Orthorhombic BaCuGa2 from first principles

The starting structure is a calculated one from the Alexandria database (agm002208394).

How was it computed?
r2SCAN: meta-GGA DFT, gave the structure
HSE06: hybrid DFT, relaxed for itself
PBEsol: plane-wave DFT, relaxed for itself
PET-OMAD-S: machine-learned potential, relaxed for itself

Computing times, on virtual CPUs of a shared AMD EPYC server
Method | k-points | One run
r2SCAN | 10×10×5 | 2.1 min on 1 CPU
PBEsol | 10×10×5 | 84 s on 1 CPU
r2SCAN+SOC | 10×10×5 | 3.4 min on 4 CPUs
HSE06 | 8×8×4 | 3.2 min on 8 CPUs
HSE12s | 8×8×4 | 70 s on 8 CPUs
PET-OMAD-S | n/a | under 1 s on 1 CPU
One run is the wall time to compute the 8-atom cell from scratch, at fixed geometry with those k-points, plus any analysis of its bands, orbitals and charges, which differs between methods.

HSE06 tends to make a metal's bands too wide and its moments too large, so a GGA is often nearer to measurement. The density of states is a broadened average over interpolated bands, and can be 20% or more from the value at the Fermi level itself.

What does the calculation predict?
Property | r2SCAN | HSE06 | PBEsol | PET-OMAD-S
Formation energy (eV/atom) | −0.412 | −0.385 | −0.379 | −0.356
Volume per atom (Å³) | 22.83 | 23.28 | 22.05 | 22.06
Bulk modulus (GPa) | 52 | 47 | 53 | 49
Density of states at E_F (states/eV per atom) | 0.41 | 0.35 | 0.47 | n/a
Shear modulus (GPa) | 27 | n/a | 27 | 23
Debye temperature from elasticity (K) | 245 | n/a | 244 | 224
Highest phonon at Γ (cm⁻¹) | n/a | 200 | 212 | 195

It has no band gap in r2SCAN. It has none in HSE06 or HSE12s either.

What is known of its stability?
At 0 K, PBEsol finds no imaginary vibration at the zone centre.

Where are the atoms?
The crystal is orthorhombic (Cmcm). Its primitive cell in POSCAR format:
BaCuGa2
1.0
2.0681 -6.1678 0
2.0681 6.1678 0
0 0 7.1606
Cu Ga Ba
2 4 2
Direct
0.2334 0.7666 0.25
0.7666 0.2334 0.75
0.6831 0.3169 0.0649
0.3169 0.6831 0.9351
0.3169 0.6831 0.5649
0.6831 0.3169 0.4351
0.9584 0.0416 0.25
0.0416 0.9584 0.75